Relaxed structures: TiNiGe2Si2

In TiNiGe2Si2, every Ti atom was replaced by Zr, Nb or Hf. Each began in the structure of TiNiGe2Si2, and the atoms and the lattice relaxed within its symmetry.

ZrNiGe2Si2 (C2), held on the lattice of TiNiGe2Si2, relaxed in PBEsol:
{"group": "C2", "cell": {"a": 4.897, "b": 8.049, "c": 4.927, "beta": 119.24}, "sites": [["Ge", "2a", 0, 0.1587, 0], ["Ge", "2b", 0, 0.9161, 0.5], ["Ni", "2a", 0, 0.5111, 0], ["Si", "2a", 0, 0.8217, 0], ["Si", "2b", 0, 0.5874, 0.5], ["Zr", "2b", 0, 0.2551, 0.5]]}
